Relaxed structures from a DFT study of interstitial Si in HfO2 (Pca21)

They can include metastable forms and reference structures, such as a clean host or a free molecule. Learned potentials proposed many of the starting structures, and made any amorphous part.

A periodic cell (Hf32O64Si, charge +2), relaxed in r2SCAN:
97
Lattice="10.4923 0 0 5.2462 -10.0601 0 5.2462 0 -10.1175" pbc="T T T"
Hf 15.893 -8.896 -10.114
O 14.548 -9.983 -8.871
O 19.761 -9.849 -8.854
O 17.109 -5.221 -8.863
O 14.488 -4.933 -8.884
O 9.198 -4.808 -8.877
O 6.59 -0.211 -8.912
O 11.89 -0.225 -8.86
O 11.963 -5.46 -8.757
O 13.722 -7.46 -8.481
O 8.48 -7.243 -8.355
O 16.362 -7.893 -8.303
O 11.194 -2.981 -8.311
O 5.895 -2.869 -8.306
O 8.532 -2.161 -8.293
O 13.802 -2.195 -8.309
O 11.287 -7.724 -8.082
Hf 13.005 -9.245 -7.618
Hf 18.113 -8.928 -7.578
Hf 7.611 -3.836 -7.596
Hf 10.356 -1.278 -7.584
Hf 5.012 -1.189 -7.581
Si 12.596 -6.632 -7.483
Hf 9.953 -6.17 -7.548
Hf 15.514 -6.181 -7.508
Hf 13 -3.894 -7.539
O 11.553 -5.287 -6.356
O 9.051 -9.861 -6.345
O 14.35 -9.945 -6.308
O 6.432 -5.226 -6.309
O 8.961 -4.85 -6.31
O 6.463 -0.208 -6.349
O 11.686 -0.222 -6.331
O 14.461 -4.585 -6.211
O 12.48 -7.817 -6.007
O 7.134 -7.911 -5.781
O 9.688 -7.216 -5.753
O 12.399 -2.889 -5.786
O 7.148 -2.846 -5.778
O 9.776 -2.215 -5.784
O 15.071 -7.18 -5.743
O 4.561 -2.076 -5.725
Hf 10.634 -8.889 -5.099
Hf 13.397 -6.094 -5.074
Hf 13.273 -1.185 -5.056
Hf 15.91 -8.902 -5.04
Hf 7.952 -6.221 -4.998
Hf 10.636 -3.865 -5.035
Hf 5.443 -3.795 -5.015
Hf 8.046 -1.212 -5.011
O 14.524 -9.886 -3.792
O 9.278 -9.836 -3.821
O 6.643 -5.189 -3.753
O 11.926 -5.199 -3.828
O 9.275 -4.857 -3.813
O 14.55 -4.83 -3.753
O 6.649 -0.166 -3.828
O 11.898 -0.187 -3.804
O 11.224 -7.861 -3.369
O 5.956 -7.882 -3.263
O 13.84 -7.215 -3.275
O 11.191 -2.86 -3.259
O 8.548 -7.179 -3.196
O 5.968 -2.817 -3.204
O 3.319 -2.153 -3.239
O 8.578 -2.181 -3.242
Hf 12.936 -8.877 -2.553
Hf 10.349 -6.206 -2.59
Hf 7.685 -8.897 -2.538
Hf 5.057 -6.221 -2.507
Hf 12.943 -3.853 -2.538
Hf 7.69 -3.837 -2.51
Hf 10.325 -1.185 -2.532
Hf 5.067 -1.136 -2.549
O 9.063 -9.887 -1.272
O 14.33 -9.857 -1.271
O 11.685 -5.23 -1.29
O 3.816 -4.854 -1.267
O 9.101 -4.826 -1.308
O 1.199 -0.201 -1.287
O 6.452 -0.196 -1.278
O 6.458 -5.225 -1.226
O 12.363 -7.89 -0.762
O 9.772 -7.229 -0.786
O 7.093 -7.9 -0.75
O 4.505 -7.205 -0.694
O 1.894 -2.887 -0.719
O 7.152 -2.882 -0.682
O 4.523 -2.2 -0.735
O 9.772 -2.173 -0.721
Hf 8.068 -6.225 -0.18
Hf 5.365 -8.922 -0.065
Hf 13.21 -6.19 -0.048
Hf 10.634 -3.879 -0.004
Hf 5.38 -3.843 -0.019
Hf 2.783 -1.218 -0.043
Hf 8.036 -1.181 -0.01

A periodic cell (Hf32O64Si, charge +4), relaxed in r2SCAN:
97
Lattice="10.4923 0 0 5.2462 -10.0601 0 5.2462 0 -10.1175" pbc="T T T"
Hf 10.696 -8.877 -10.067
Hf 13.181 -6.002 -10.113
Hf 13.455 -1.24 -10.05
Si 13.859 -8.7 -9.958
Hf 16.576 -8.832 -9.942
O 14.975 -9.798 -9.061
O 12.607 -9.662 -9.143
O 15.075 -0.162 -8.91
O 17.709 -10.015 -8.77
O 11.874 -5.171 -8.817
O 17.17 -5.184 -8.837
O 14.502 -4.931 -8.848
O 9.283 -4.779 -8.826
O 13.821 -7.461 -8.643
O 8.632 -7.254 -8.456
O 6.04 -2.774 -8.451
O 11.227 -2.749 -8.362
O 13.876 -2.3 -8.275
O 8.556 -2.103 -8.325
O 11.207 -7.828 -8.241
O 16.604 -7.773 -8.181
Hf 10.249 -6.201 -7.578
Hf 15.575 -6.173 -7.568
Hf 7.693 -3.839 -7.581
Hf 10.306 -1.168 -7.556
Hf 12.877 -3.849 -7.517
Hf 5.052 -1.387 -7.39
Hf 18.312 -8.662 -7.245
Hf 12.903 -8.649 -7.231
O 14.238 -9.949 -6.369
O 6.399 -0.111 -6.423
O 9.007 -10.015 -6.27
O 6.389 -5.23 -6.301
O 11.613 -5.233 -6.295
O 8.999 -4.882 -6.284
O 14.285 -4.878 -6.311
O 11.606 -0.118 -6.326
O 14.67 -7.404 -6.089
O 9.468 -7.421 -5.975
O 6.99 -2.799 -5.887
O 9.692 -2.234 -5.856
O 12.307 -2.873 -5.782
O 12.146 -7.781 -5.617
O 17.444 -7.811 -5.606
O 4.416 -2.266 -5.648
Hf 15.767 -8.907 -5.065
Hf 7.975 -1.229 -5.083
Hf 10.528 -8.953 -5.016
Hf 7.989 -6.167 -4.962
Hf 13.218 -6.147 -4.996
Hf 5.369 -3.903 -4.985
Hf 10.572 -3.871 -5.027
Hf 13.176 -1.247 -4.992
O 6.565 -0.245 -3.85
O 14.433 -9.909 -3.823
O 11.821 -5.271 -3.759
O 6.614 -5.203 -3.752
O 9.259 -4.905 -3.759
O 14.455 -4.861 -3.787
O 11.777 -0.217 -3.829
O 9.176 -9.901 -3.737
O 13.85 -7.259 -3.354
O 8.566 -7.252 -3.251
O 11.178 -2.857 -3.292
O 8.549 -2.226 -3.343
O 11.135 -7.971 -3.227
O 5.882 -7.909 -3.217
O 5.924 -2.859 -3.206
O 3.276 -2.169 -3.176
Hf 7.593 -8.939 -2.651
Hf 12.941 -8.943 -2.605
Hf 10.326 -6.291 -2.513
Hf 5.039 -6.219 -2.498
Hf 12.883 -3.88 -2.546
Hf 7.692 -3.832 -2.495
Hf 5.061 -1.18 -2.499
Hf 10.277 -1.18 -2.53
O 9.086 -4.949 -1.265
O 3.836 -4.799 -1.275
O 1.123 -0.2 -1.266
O 14.303 -9.867 -1.246
O 8.841 -9.832 -1.189
O 11.659 -5.272 -1.243
O 6.444 -5.201 -1.244
O 6.496 -0.209 -1.242
O 12.561 -7.735 -0.916
O 12.358 -2.945 -0.769
O 9.763 -2.291 -0.835
O 7.319 -7.871 -0.721
O 4.637 -7.155 -0.701
O 7.187 -2.876 -0.692
O 4.505 -2.141 -0.725
O 9.787 -7.563 -0.574
Hf 13.352 -6.105 -0.009
Hf 10.65 -3.91 -0.011
Hf 5.415 -3.798 -0.002
Hf 2.744 -1.364 -0.02

A periodic cell (Hf32O64Si), relaxed in r2SCAN:
97
Lattice="10.4923 0 0 5.2462 -10.0601 0 5.2462 0 -10.1175" pbc="T T T"
Hf 10.674 -8.985 -10.06
Hf 16.02 -8.79 -10.064
Hf 18.573 -6.198 -10.116
Hf 13.273 -1.176 -10.106
Hf 13.372 -6.12 -10.042
Hf 7.947 -1.234 -10.014
O 14.574 -9.977 -8.884
O 17.153 -5.259 -8.871
O 11.889 -5.212 -8.868
O 9.286 -4.851 -8.86
O 11.933 -0.164 -8.855
O 19.747 -9.884 -8.838
O 14.525 -4.822 -8.846
O 6.486 -0.464 -8.727
O 11.153 -7.927 -8.305
O 8.558 -7.2 -8.291
O 11.198 -2.865 -8.321
O 8.556 -2.231 -8.277
O 13.79 -2.192 -8.291
O 16.417 -7.894 -8.244
O 5.903 -2.974 -8.249
O 13.725 -7.004 -7.938
Hf 12.863 -8.895 -7.565
Hf 18.213 -8.903 -7.56
Hf 10.318 -6.209 -7.595
Hf 7.675 -3.902 -7.576
Hf 12.935 -3.891 -7.575
Hf 10.327 -1.212 -7.581
Hf 15.553 -6.192 -7.533
Hf 5.03 -1.249 -7.544
O 14.301 -9.882 -6.353
O 11.692 -0.213 -6.364
O 9.06 -9.912 -6.299
O 6.475 -5.251 -6.302
O 11.699 -5.229 -6.333
O 9.09 -4.86 -6.332
O 14.353 -4.794 -6.287
O 6.428 -0.182 -6.285
O 9.787 -7.229 -5.814
O 7.155 -2.878 -5.763
O 12.392 -2.878 -5.788
O 9.782 -2.177 -5.767
O 7.181 -7.943 -5.738
O 12.39 -7.915 -5.721
O 15.072 -7.176 -5.705
O 4.539 -2.197 -5.709
Hf 15.862 -8.926 -5.121
Hf 8.053 -6.22 -5.07
Hf 13.306 -6.226 -5.073
Hf 10.653 -3.871 -5.056
Hf 8.018 -1.183 -5.061
Hf 13.28 -1.23 -5.059
Hf 10.655 -8.893 -5.022
Hf 5.424 -3.894 -5.037
O 11.844 -0.251 -3.876
O 9.265 -9.908 -3.762
O 14.507 -9.882 -3.809
O 6.673 -5.24 -3.779
O 11.921 -5.224 -3.825
O 14.545 -4.867 -3.769
O 9.273 -4.845 -3.806
O 6.649 -0.217 -3.776
O 5.921 -7.911 -3.346
O 8.63 -7.243 -3.34
O 8.556 -2.185 -3.252
O 11.209 -7.904 -3.232
O 13.821 -7.204 -3.223
O 5.939 -2.868 -3.23
O 11.191 -2.885 -3.243
O 3.312 -2.174 -3.227
Hf 7.624 -8.9 -2.776
Hf 10.362 -6.191 -2.555
Hf 12.951 -8.903 -2.533
Hf 5.102 -6.241 -2.5
Hf 7.703 -3.877 -2.521
Hf 12.954 -3.887 -2.536
Hf 5.09 -1.223 -2.515
Hf 10.291 -1.204 -2.533
O 14.303 -9.909 -1.269
O 6.47 -5.184 -1.256
O 11.765 -5.206 -1.302
O 3.868 -4.84 -1.26
O 9.109 -4.789 -1.27
O 1.193 -0.188 -1.338
O 6.409 -0.164 -1.259
O 8.968 -9.638 -1.199
O 7.164 -7.729 -1.066
O 12.477 -7.891 -0.708
O 4.591 -7.241 -0.694
O 9.979 -7.017 -0.746
O 1.898 -2.882 -0.716
O 7.135 -2.831 -0.735
O 9.791 -2.174 -0.695
O 4.496 -2.118 -0.719
Si 8.155 -8.663 -0.005
Hf 10.681 -3.878 -0.008
Hf 5.41 -3.84 -0.012

A periodic cell (Hf32O64Si, charge -2), relaxed in r2SCAN:
97
Lattice="10.4923 0 0 5.2462 -10.0601 0 5.2462 0 -10.1175" pbc="T T T"
Hf 10.585 -3.811 -10.091
Hf 15.918 -3.843 -10.086
Hf 13.275 -1.218 -10.097
Hf 13.367 -6.165 -9.962
Hf 9.944 -8.593 -9.723
O 11.824 -0.24 -8.88
O 14.53 -9.887 -8.849
O 11.864 -5.254 -8.814
O 17.139 -5.254 -8.8
O 9.224 -4.858 -8.829
O 14.55 -4.832 -8.79
O 6.514 -0.295 -8.844
O 19.554 -10.036 -8.674
O 8.636 -7.338 -8.454
O 16.417 -7.907 -8.274
O 11.166 -2.896 -8.253
O 13.803 -2.264 -8.29
O 8.552 -2.178 -8.285
O 5.913 -2.915 -8.237
O 13.803 -7.079 -8.035
O 11.014 -7.97 -7.928
Hf 12.887 -8.862 -7.643
Hf 7.675 -3.835 -7.567
Hf 10.268 -1.2 -7.596
Hf 18.08 -8.947 -7.542
Hf 15.584 -6.205 -7.504
Hf 10.315 -6.136 -7.508
Hf 12.933 -3.89 -7.538
Hf 5.08 -1.211 -7.542
O 11.678 -0.21 -6.384
O 9.061 -9.855 -6.268
O 14.296 -9.87 -6.335
O 6.454 -5.199 -6.268
O 11.692 -5.223 -6.269
O 9.065 -4.833 -6.303
O 14.322 -4.824 -6.259
O 6.441 -0.187 -6.301
O 7.146 -7.87 -5.835
O 9.788 -7.154 -5.772
O 12.402 -2.871 -5.752
O 7.168 -2.845 -5.765
O 4.558 -2.198 -5.762
O 12.438 -7.907 -5.661
O 15.07 -7.173 -5.697
O 9.787 -2.168 -5.741
Hf 10.655 -8.851 -5.054
Hf 15.883 -8.917 -5.083
Hf 13.311 -1.197 -5.05
Hf 8.065 -6.237 -5.024
Hf 13.325 -6.227 -4.986
Hf 5.422 -3.865 -5.005
Hf 10.664 -3.848 -5.002
Hf 8.029 -1.164 -5.045
O 11.878 -0.19 -3.947
O 9.319 -9.961 -3.82
O 14.517 -9.868 -3.772
O 11.938 -5.218 -3.753
O 9.298 -4.867 -3.762
O 6.669 -0.179 -3.792
O 6.731 -5.245 -3.741
O 14.607 -4.887 -3.746
O 5.96 -7.933 -3.361
O 8.755 -7.343 -3.443
O 5.993 -2.859 -3.252
O 3.374 -2.23 -3.288
O 11.255 -7.901 -3.179
O 13.871 -7.203 -3.182
O 11.181 -2.887 -3.224
O 8.568 -2.183 -3.234
Hf 7.706 -8.974 -2.598
Hf 12.981 -8.895 -2.526
Hf 5.212 -6.245 -2.501
Hf 10.292 -6.242 -2.497
Hf 7.701 -3.856 -2.47
Hf 12.946 -3.827 -2.482
Hf 5.124 -1.163 -2.537
Hf 10.347 -1.175 -2.502
O 1.568 -0.731 -1.636
O 9.33 -9.808 -1.353
O 7.341 -7.225 -1.432
O 6.344 -5.008 -1.257
O 6.582 -0.229 -1.28
O 14.408 -9.833 -1.177
O 11.689 -5.245 -1.248
O 3.792 -4.753 -1.241
O 9.099 -4.82 -1.235
O 12.484 -7.918 -0.671
O 4.506 -6.999 -0.725
O 7.148 -2.847 -0.662
O 9.786 -2.17 -0.699
O 4.531 -2.125 -0.729
O 9.871 -7.16 -0.61
O 1.941 -2.971 -0.572
Si 7.081 -8.48 -0.217
Hf 2.778 -1.058 -0.051
Hf 10.696 -8.924 -0.019
Hf 13.219 -6.09 -0.038

A periodic cell (Hf32O64Si, charge -4), relaxed in r2SCAN:
97
Lattice="10.4923 0 0 5.2462 -10.0601 0 5.2462 0 -10.1175" pbc="T T T"
Hf 15.945 -8.925 -10.075
Hf 13.314 -6.141 -10.063
Hf 15.909 -3.851 -10.079
Hf 10.586 -3.81 -10.104
Hf 13.299 -1.217 -10.084
Hf 7.989 -1.034 -10.099
Hf 10.039 -8.563 -9.789
O 11.846 -5.222 -8.852
O 9.199 -4.864 -8.882
O 14.568 -9.936 -8.804
O 17.114 -5.277 -8.84
O 14.498 -4.847 -8.793
O 11.875 -0.235 -8.844
O 19.642 -10.006 -8.694
O 6.61 -0.582 -8.595
O 8.629 -7.334 -8.507
O 11.169 -2.893 -8.276
O 8.594 -2.246 -8.264
O 13.784 -2.244 -8.279
O 16.415 -7.947 -8.213
O 5.846 -3.005 -8.166
O 11.001 -7.974 -7.972
O 13.742 -7.113 -7.98
Hf 12.808 -8.924 -7.635
Hf 15.521 -6.245 -7.552
Hf 10.309 -6.129 -7.594
Hf 7.641 -3.852 -7.591
Hf 12.931 -3.896 -7.56
Hf 18.123 -8.948 -7.541
Hf 5.076 -1.229 -7.472
Hf 10.271 -1.228 -7.548
O 11.65 -0.199 -6.357
O 14.257 -9.875 -6.301
O 6.45 -5.234 -6.315
O 11.675 -5.216 -6.326
O 9.061 -4.808 -6.335
O 14.319 -4.822 -6.278
O 8.998 -9.871 -6.231
O 6.36 -0.162 -6.183
O 9.753 -7.136 -5.951
O 17.605 -7.864 -5.86
O 12.374 -2.863 -5.774
O 7.152 -2.839 -5.769
O 15.06 -7.172 -5.681
O 4.52 -2.226 -5.718
O 9.77 -2.167 -5.703
O 12.339 -7.882 -5.588
Hf 15.889 -8.908 -5.073
Hf 8.065 -6.237 -5.105
Hf 13.289 -6.224 -5.032
Hf 5.427 -3.89 -5.04
Hf 10.662 -3.873 -5.003
Hf 13.288 -1.212 -4.996
Hf 7.989 -1.143 -5.014
Hf 10.533 -8.743 -4.925
O 8.929 -7.659 -3.86
O 11.886 -0.149 -3.912
O 14.535 -9.863 -3.753
O 6.708 -5.229 -3.809
O 11.988 -5.135 -3.85
O 9.279 -4.943 -3.78
O 14.596 -4.873 -3.778
O 4.111 -0.027 -3.789
O 6.69 -0.165 -3.713
O 6.009 -7.857 -3.324
O 13.841 -7.198 -3.219
O 5.981 -2.879 -3.246
O 11.16 -2.857 -3.236
O 3.34 -2.254 -3.238
O 8.56 -2.2 -3.209
O 11.225 -7.896 -3.046
Hf 7.741 -8.861 -2.578
Hf 5.133 -6.193 -2.557
Hf 12.973 -8.885 -2.491
Hf 7.708 -3.899 -2.494
Hf 12.897 -3.847 -2.493
Hf 5.134 -1.191 -2.482
Hf 10.362 -1.151 -2.479
Hf 10.049 -6.357 -2.363
O 8.124 -6.764 -1.943
O 1.557 -0.645 -1.584
O 9.349 -9.756 -1.328
O 11.666 -5.26 -1.312
O 6.355 -5.094 -1.256
O 3.794 -4.744 -1.277
O 14.409 -9.827 -1.188
O 9.166 -4.64 -1.212
O 6.588 -0.248 -1.228
O 4.433 -7.016 -0.81
O 7.141 -2.857 -0.677
O 4.515 -2.116 -0.689
O 12.477 -7.947 -0.646
O 1.915 -2.966 -0.566
O 9.82 -2.114 -0.65
O 9.994 -7.064 -0.356
Si 7.192 -8.467 -0.147
Hf 13.179 -6.105 -0.082

A periodic cell (Hf32O64Si, charge -3, atomic moments summing to 0.8 μB), relaxed in r2SCAN:
97
Lattice="10.4923 0 0 5.2462 -10.0601 0 5.2462 0 -10.1175" pbc="T T T"
Hf 15.961 -8.929 -10.065
Hf 15.921 -3.855 -10.095
Hf 10.592 -3.822 -10.113
Hf 13.291 -1.219 -10.088
Hf 13.337 -6.085 -9.967
Hf 10.036 -8.563 -9.788
O 9.199 -4.849 -8.872
O 11.861 -0.232 -8.851
O 14.546 -9.91 -8.802
O 17.123 -5.26 -8.831
O 11.85 -5.185 -8.833
O 14.526 -4.802 -8.761
O 19.617 -9.991 -8.699
O 6.541 -0.409 -8.745
O 8.646 -7.342 -8.523
O 11.152 -2.877 -8.281
O 8.551 -2.188 -8.263
O 13.779 -2.223 -8.271
O 16.421 -7.946 -8.195
O 5.883 -2.939 -8.209
O 11.055 -7.933 -8.036
O 13.733 -7.066 -7.967
Hf 12.846 -8.896 -7.619
Hf 10.309 -6.116 -7.589
Hf 7.647 -3.831 -7.587
Hf 18.12 -8.944 -7.535
Hf 15.546 -6.232 -7.539
Hf 12.925 -3.865 -7.532
Hf 5.08 -1.201 -7.506
Hf 10.27 -1.218 -7.549
O 11.662 -0.197 -6.364
O 14.271 -9.858 -6.298
O 6.447 -5.217 -6.309
O 11.667 -5.214 -6.319
O 9.06 -4.807 -6.318
O 14.316 -4.812 -6.264
O 9.021 -9.865 -6.234
O 6.393 -0.163 -6.245
O 9.748 -7.161 -5.965
O 17.61 -7.865 -5.848
O 12.36 -2.861 -5.768
O 7.152 -2.84 -5.764
O 15.069 -7.17 -5.686
O 4.529 -2.219 -5.748
O 9.77 -2.167 -5.711
O 12.339 -7.89 -5.605
Hf 15.887 -8.908 -5.073
Hf 8.064 -6.234 -5.104
Hf 13.295 -6.222 -5.035
Hf 5.421 -3.882 -5.034
Hf 10.654 -3.884 -4.979
Hf 13.297 -1.223 -5.024
Hf 7.997 -1.144 -5.027
Hf 10.532 -8.742 -4.929
O 12.023 -5.113 -3.867
O 11.864 -0.197 -3.928
O 14.524 -9.869 -3.754
O 8.902 -7.626 -3.82
O 6.73 -5.251 -3.787
O 14.618 -4.888 -3.772
O 4.087 -0.014 -3.786
O 9.283 -4.982 -3.736
O 6.671 -0.163 -3.742
O 6.014 -7.891 -3.317
O 3.349 -2.261 -3.264
O 13.842 -7.21 -3.228
O 5.981 -2.885 -3.241
O 11.151 -2.877 -3.214
O 8.56 -2.204 -3.225
O 11.214 -7.896 -3.041
Hf 7.731 -8.966 -2.617
Hf 5.139 -6.213 -2.557
Hf 12.973 -8.891 -2.498
Hf 7.7 -3.882 -2.489
Hf 12.909 -3.852 -2.499
Hf 5.137 -1.193 -2.492
Hf 10.349 -1.164 -2.489
Hf 9.991 -6.423 -2.314
O 8.082 -7.018 -1.747
O 1.559 -0.666 -1.59
O 9.352 -9.767 -1.324
O 11.651 -5.274 -1.321
O 6.371 -5.12 -1.253
O 3.798 -4.753 -1.274
O 14.417 -9.835 -1.186
O 9.118 -4.72 -1.194
O 6.594 -0.258 -1.243
O 4.425 -7.027 -0.814
O 7.139 -2.865 -0.679
O 4.517 -2.121 -0.698
O 9.798 -2.147 -0.672
O 12.481 -7.955 -0.646
O 1.927 -2.97 -0.567
O 10.006 -7.058 -0.281
Si 7.204 -8.391 -0.219
Hf 13.174 -6.105 -0.084
Hf 2.766 -1.041 -0.005

A periodic cell (Hf32O64Si, charge -1, atomic moments summing to 0.8 μB), relaxed in r2SCAN:
97
Lattice="10.4923 0 0 5.2462 -10.0601 0 5.2462 0 -10.1175" pbc="T T T"
Hf 15.987 -8.792 -10.061
Si 13.431 -8.707 -10.102
Hf 13.269 -1.163 -10.114
Hf 10.728 -8.991 -10.05
Hf 13.389 -6.192 -9.997
Hf 7.946 -1.209 -10.031
O 19.737 -9.878 -8.856
O 17.15 -5.256 -8.875
O 11.884 -5.233 -8.862
O 9.28 -4.846 -8.861
O 14.549 -9.97 -8.832
O 14.525 -4.822 -8.843
O 11.914 -0.182 -8.848
O 6.469 -0.461 -8.741
O 8.543 -7.19 -8.287
O 5.9 -2.972 -8.252
O 11.192 -2.882 -8.314
O 8.552 -2.226 -8.272
O 13.785 -2.19 -8.288
O 11.114 -7.946 -8.238
O 16.413 -7.891 -8.242
O 13.736 -6.983 -7.906
Hf 12.872 -8.867 -7.561
Hf 18.206 -8.906 -7.575
Hf 10.312 -6.205 -7.593
Hf 7.672 -3.894 -7.584
Hf 12.933 -3.898 -7.584
Hf 5.025 -1.239 -7.557
Hf 10.321 -1.217 -7.58
Hf 15.565 -6.18 -7.524
O 11.693 -0.209 -6.366
O 9.06 -9.908 -6.324
O 14.306 -9.874 -6.331
O 6.48 -5.24 -6.297
O 11.703 -5.231 -6.331
O 9.088 -4.852 -6.334
O 14.358 -4.784 -6.281
O 6.431 -0.181 -6.287
O 9.789 -7.212 -5.8
O 7.156 -2.874 -5.763
O 12.391 -2.878 -5.797
O 9.78 -2.175 -5.759
O 7.184 -7.941 -5.745
O 12.399 -7.905 -5.698
O 15.083 -7.167 -5.695
O 4.541 -2.192 -5.719
Hf 15.865 -8.926 -5.116
Hf 8.055 -6.22 -5.068
Hf 13.317 -6.215 -5.064
Hf 10.655 -3.871 -5.057
Hf 8.013 -1.177 -5.058
Hf 13.281 -1.226 -5.077
Hf 10.659 -8.884 -5.034
Hf 5.426 -3.879 -5.024
O 11.843 -0.257 -3.891
O 9.268 -9.911 -3.812
O 14.505 -9.881 -3.805
O 6.675 -5.239 -3.777
O 11.925 -5.217 -3.824
O 14.552 -4.866 -3.764
O 9.271 -4.842 -3.811
O 6.645 -0.208 -3.777
O 5.925 -7.915 -3.345
O 8.63 -7.244 -3.343
O 11.183 -2.887 -3.251
O 11.202 -7.905 -3.232
O 13.823 -7.2 -3.215
O 5.931 -2.864 -3.221
O 3.307 -2.17 -3.244
O 8.543 -2.186 -3.249
Hf 7.641 -8.92 -2.784
Hf 10.357 -6.187 -2.55
Hf 12.947 -8.897 -2.525
Hf 5.112 -6.248 -2.492
Hf 7.699 -3.882 -2.505
Hf 12.953 -3.875 -2.528
Hf 5.072 -1.196 -2.51
Hf 10.287 -1.202 -2.537
O 1.178 -0.205 -1.366
O 14.304 -9.906 -1.274
O 9.005 -9.719 -1.298
O 6.46 -5.187 -1.258
O 11.769 -5.199 -1.306
O 3.864 -4.847 -1.262
O 9.11 -4.788 -1.273
O 6.423 -0.172 -1.259
O 7.202 -7.771 -1.083
O 12.474 -7.879 -0.721
O 4.612 -7.24 -0.676
O 9.994 -6.985 -0.745
O 1.879 -2.873 -0.735
O 7.139 -2.837 -0.72
O 9.779 -2.174 -0.696
O 4.501 -2.136 -0.72
Hf 13.325 -6.201 -0.003
Hf 10.676 -3.877 -0.019
Hf 5.411 -3.848 -0.015

A periodic cell (Hf32O64Si, charge +1, atomic moments summing to 0.8 μB), relaxed in r2SCAN:
97
Lattice="10.4923 0 0 5.2462 -10.0601 0 5.2462 0 -10.1175" pbc="T T T"
Hf 15.883 -3.89 -10.102
Hf 13.282 -1.193 -10.115
O 14.539 -9.978 -8.884
O 19.753 -9.896 -8.862
O 17.122 -5.242 -8.851
O 14.485 -4.951 -8.875
O 9.228 -4.817 -8.863
O 6.593 -0.335 -8.919
O 11.89 -0.209 -8.864
O 11.94 -5.421 -8.811
O 13.694 -7.448 -8.463
O 8.532 -7.263 -8.37
O 11.251 -7.952 -8.291
O 16.361 -7.887 -8.31
O 5.89 -2.917 -8.272
O 11.2 -2.945 -8.331
O 8.546 -2.171 -8.288
O 13.798 -2.218 -8.303
Hf 12.96 -9.278 -7.657
Hf 18.137 -8.908 -7.592
Hf 7.648 -3.864 -7.592
Hf 10.36 -1.256 -7.591
Hf 5.003 -1.225 -7.589
Si 12.509 -6.678 -7.501
Hf 10.079 -6.178 -7.49
Hf 15.518 -6.183 -7.516
Hf 12.95 -3.912 -7.496
O 14.333 -9.919 -6.321
O 9.061 -9.848 -6.347
O 6.423 -5.228 -6.311
O 8.962 -4.844 -6.286
O 6.459 -0.238 -6.349
O 11.679 -0.184 -6.339
O 11.54 -5.034 -6.249
O 14.446 -4.589 -6.215
O 12.428 -7.847 -6.044
O 7.133 -7.886 -5.797
O 15.028 -7.171 -5.761
O 7.16 -2.853 -5.772
O 12.399 -2.791 -5.767
O 9.772 -2.171 -5.794
O 9.723 -7.217 -5.736
O 4.566 -2.071 -5.709
Hf 10.642 -8.905 -5.098
Hf 15.899 -8.883 -5.06
Hf 13.341 -6.066 -5.097
Hf 7.969 -6.21 -5.008
Hf 5.442 -3.795 -5.026
Hf 10.611 -3.786 -4.969
Hf 8.043 -1.199 -5.026
Hf 13.278 -1.151 -5.049
O 14.523 -9.874 -3.796
O 9.287 -9.83 -3.811
O 6.642 -5.187 -3.771
O 11.92 -5.19 -3.781
O 9.271 -4.854 -3.787
O 14.533 -4.823 -3.765
O 6.656 -0.165 -3.825
O 11.891 -0.173 -3.805
O 11.226 -7.861 -3.367
O 5.96 -7.869 -3.288
O 13.827 -7.214 -3.301
O 8.595 -2.19 -3.264
O 8.555 -7.18 -3.201
O 5.97 -2.818 -3.216
O 11.207 -2.836 -3.196
O 3.317 -2.142 -3.219
Hf 10.357 -6.205 -2.579
Hf 7.685 -8.891 -2.538
Hf 12.943 -8.872 -2.548
Hf 5.044 -6.222 -2.532
Hf 12.949 -3.853 -2.516
Hf 7.688 -3.838 -2.52
Hf 10.319 -1.155 -2.51
Hf 5.069 -1.143 -2.543
O 9.07 -9.887 -1.276
O 14.308 -9.883 -1.275
O 6.46 -5.236 -1.255
O 11.688 -5.236 -1.264
O 3.825 -4.867 -1.263
O 9.101 -4.823 -1.298
O 1.209 -0.197 -1.281
O 6.446 -0.196 -1.278
O 7.11 -7.898 -0.769
O 12.365 -7.888 -0.761
O 9.772 -7.227 -0.778
O 4.503 -7.231 -0.745
O 1.905 -2.91 -0.686
O 7.159 -2.887 -0.704
O 4.537 -2.216 -0.739
O 9.779 -2.182 -0.71
Hf 8.062 -6.216 -0.18
Hf 2.801 -1.238 -0.052
Hf 5.39 -8.901 -0.015
Hf 10.65 -8.897 -0.004
Hf 13.244 -6.205 -0.014
Hf 5.394 -3.87 -0.008
